Crystal record: HgCo5O8 (F-43m)

The starting structure is that of Fe5ZnO8 (F-43m), with Fe replaced by Co, and Zn replaced by Hg.

VASP relaxed the atoms and the lattice in PBE+U, with PBE PAW potentials (O, Co, Hg), a 520 eV cutoff, Gaussian smearing of 0.05 eV, U = 3.32 eV on Co d and 5×5×5 k-points along the computed cell's own vectors. r2SCAN was run once at that geometry, with no U, from the same starting spins. The spins are collinear and spin–orbit coupling is left out, so no moment has an orbital part. An atom's moment is the part within a sphere round it, so the atoms' moments needn't add up to the cell's. In a test, such moments on V to Ni lay typically 0.2 to 0.4 μB from measured ordered moments. In a test, a search of spin orders like the one below ended with antiparallel spins for three in four known antiferromagnets, and with parallel ones for seven in eight ferromagnets.

Computing times, on virtual CPUs of a shared Intel Xeon server
Method | k-points | Work | Runs | Total CPU time
PBE+U (VASP) | 5×5×5 | 1 cell of 14 atoms, relaxed | 20 | 6.8 h
r2SCAN (VASP) | 5×5×5 | 1 cell of 14 atoms, fixed geometry | 1 | 7.7 min
A total includes any relaxation, mostly from another method's geometry, and further runs for band edges, spin states, other properties or references, whose cells and meshes can differ.

The PBE+U formation energy is against the pure elements, each relaxed by the same method but with no U on Co. It includes the fitted corrections of Wang et al. (2021) that the Materials Project uses: −0.687 eV for each O and −1.638 eV for each Co. In a test on known compounds, such values lay typically 0.05 eV per atom from measured enthalpies, and over 0.18 in one case of ten. It doesn't show whether the crystal is stable against other compounds.

The crystal is cubic, F-43m (No. 216), with a = 8.339 Å. These and the sites are of the conventional cell, and the computed one has 14 atoms.

Element | Site | Position | Spin moment in PBE+U (μB) | Spin moment in r2SCAN (μB)
O | 16e | 0.1102, 0.1102, 0.1102 | 0.03 | 0.05
O | 16e | 0.1478, 0.1478, 0.6478 | 0.00 | 0.00
Co | 4c | 1/4, 1/4, 1/4 | 2.68 | 2.60
Co | 16e | 0.1249, 0.1249, 0.8751 | 0.03 | 0.03
Hg | 4b | 0, 0, 1/2 | 0.00 | 0.00

Property | Method and value
Net spin moment of the 14-atom cell | PBE+U gives 3.00 μB, r2SCAN gives 3.00 μB
Formation energy | PBE+U gives −1.211 eV/atom
Volume | PBE+U gives 10.36 Å³ per atom

In PBE+U the state given has parallel spins, and a gap at the computed k-points. Its spins started with sizes of 0.6 μB on Co. The crystal was first relaxed from a start with parallel spins, and two other patterns of signs were then tried at that geometry. The first state is the one given. The nearest other had antiparallel spins that cancel, and lay within 1 meV per atom of Co of it, above or below. So small a difference leaves the true order open. The relaxation kept the symmetry of the atoms and their starting spins. Any distortions of under 0.02 Å were then averaged out.